Crystal record: Fe2InTaO6 (R3)

This crystal was modelled from Mn2InTaO6 (R3) by replacing Mn by Fe.

Structure relaxed by r2SCAN in our DFT code. Relaxed separately: PBEsol (our DFT code) and the machine-learned potential PET-OMat-S.

Computing times, on virtual CPUs of a shared AMD EPYC server
Method | k-points | One run
r2SCAN (our DFT code) | 7×7×7 | 1.7 min on 1 CPU
r2SCAN (VASP) | 7×7×7 | not given
PBEsol (our DFT code) | 7×7×7 | 1.7 min on 1 CPU
r2SCAN-L (VASP) | 7×7×7 | not given
r2SCAN (our DFT code, second run) | 7×7×7 | 79 s on 1 CPU
PET-OMat-S | n/a | under 1 s on 1 CPU
PBEsol+DMFT (w2dynamics) | 8×8×8 | not given
One run is the wall time to compute the 10-atom cell from scratch, at fixed geometry with those k-points, plus any analysis of its bands, orbitals and charges, which differs between methods. DMFT's k-points and times are for primitive cells, which can have fewer atoms, and one run covers its bands and all the iterations of its loop.

r2SCAN often misses the gap of magnetic compounds like this one. Bulk Fe2InTaO6 was computed with one antiparallel order, which can lower its symmetry. At its relaxed geometry under PBEsol, the parallel order ends within 15 meV per magnetic atom, so the true order is left open. A review of the runs doubts the band gap and spin moment per atom from r2SCAN (our DFT code) and r2SCAN (our DFT code, second run), as the run may have ended in a false, metastable or unconverged electronic or spin state.

data_Fe2InTaO6
_symmetry_space_group_name_H-M 'R3'
_symmetry_Int_Tables_number 146
_cell_length_a 5.274
_cell_length_b 5.274
_cell_length_c 14.224
_cell_angle_alpha 90
_cell_angle_beta 90
_cell_angle_gamma 120
loop_
_atom_site_label
_atom_site_fract_x
_atom_site_fract_y
_atom_site_fract_z
O1 0.0294 0.3407 0.278
O2 0.2894 0.2925 0.1162
Fe1 0 0 0.0029
Fe2 0 0 0.5035
In1 0 0 0.7177
Ta1 0 0 0.2135

At 0 K, PET-OMat-S finds no imaginary vibration in a supercell of 80 atoms.

Property | r2SCAN | PBEsol | PET-OMat-S
Formation energy (eV/atom) | −1.986 | −1.714 | n/a
Spin moment per atom (μB) | 0.01 | 0.01 | n/a
Volume per atom (Å³) | 11.42 | 11.20 | 12.01
Bulk modulus (GPa) | n/a | n/a | 158

It has no band gap in r2SCAN, and the states at the Fermi level are mainly Fe d. The hybrid HSE06 in our DFT code has no result, as its electronic state failed the program's own checks. The hybrid HISS in our DFT code has no result, as its electronic state failed the program's own checks. Dynamical mean-field theory (PBEsol+DMFT in w2dynamics; U = 7.2 eV and J = 0.82 eV on Fe d; a static U of 8 eV on O p) describes the paramagnet at 600 K. Such results depend on U and J, and a gap is typically 0.6 eV off. The paramagnet is an insulator, whose states are 92% Fe d just below the gap and 8% just above. It has a gap of about 2.0 eV and unscreened d moments of up to 3.8 μB.